Crystal record: Ba2SrGa3 (P-1)

Ba2SrGa3 was derived from BaGa (R-3m) by replacing 33.3% of the Ba by Sr in an ordered pattern.

How was it computed?
We optimised the atoms and lattice with plane-wave r2SCAN in our DFT code, keeping the symmetry. For comparison we relaxed it with PBEsol (our DFT code) and the machine-learned potential PET-OMAD-S.

Computing times, on virtual CPUs of a shared AMD EPYC server
Method | k-points | One run
r2SCAN (our DFT code) | 4×4×3 | 3 min on 1 CPU
PBEsol (our DFT code) | 4×4×3 | 78 s on 1 CPU
r2SCAN+SOC (our DFT code) | 4×4×3 | 85 s on 6 CPUs
HSE06 (VASP) | 2×2×2 | not given
PET-OMAD-S | n/a | under 1 s on 1 CPU
One run is the wall time to compute the 12-atom cell from scratch, at fixed geometry with those k-points, plus any analysis of its bands, orbitals and charges, which differs between methods.

What does the calculation predict?
Property | Method and value
Formation energy (eV/atom) | r2SCAN gives −0.476, PBEsol gives −0.405, PET-OMAD-S gives −0.411
Volume per atom (Å³) | r2SCAN gives 37.74, PBEsol gives 35.75, PET-OMAD-S gives 36.44
Bulk modulus (GPa) | PBEsol gives 21, PET-OMAD-S gives 22
Shear modulus (GPa) | PBEsol gives 11, PET-OMAD-S gives 13

It has no band gap in r2SCAN. SOGGA11 in the program VASP disagrees on the volume per atom, giving 43.72 Å³. The hybrid B1WC in the program VASP has no result, as it ends with partly filled bands, in which exact exchange at long range can trap a run.

What is known of its stability?
At 0 K, r2SCAN finds no imaginary vibration at the zone centre.

Where are the atoms?
The crystal is triclinic (P-1). Its primitive cell in extended XYZ format, in Å:
12
Lattice="-0.0103 -0.0539 -7.6614 6.6255 -0.108 3.84 -2.0234 -8.8982 -1.3449" pbc="T T T"
Ga 4.406 -0.129 -5.101
Ga 0.181 -8.947 -2.623
Ga -0.004 -0.04 -5.105
Ga 2.384 -9.002 -3.895
Ga 2.199 -0.095 -6.377
Ga 4.599 -9.021 -0.06
Ba 4.671 -6.604 2.494
Ba 0.223 -6.571 -5.215
Ba 2.157 -2.471 -3.785
Ba 4.345 -2.492 0.007
Sr 2.425 -6.804 -1.351
Sr -0.045 -2.238 -7.649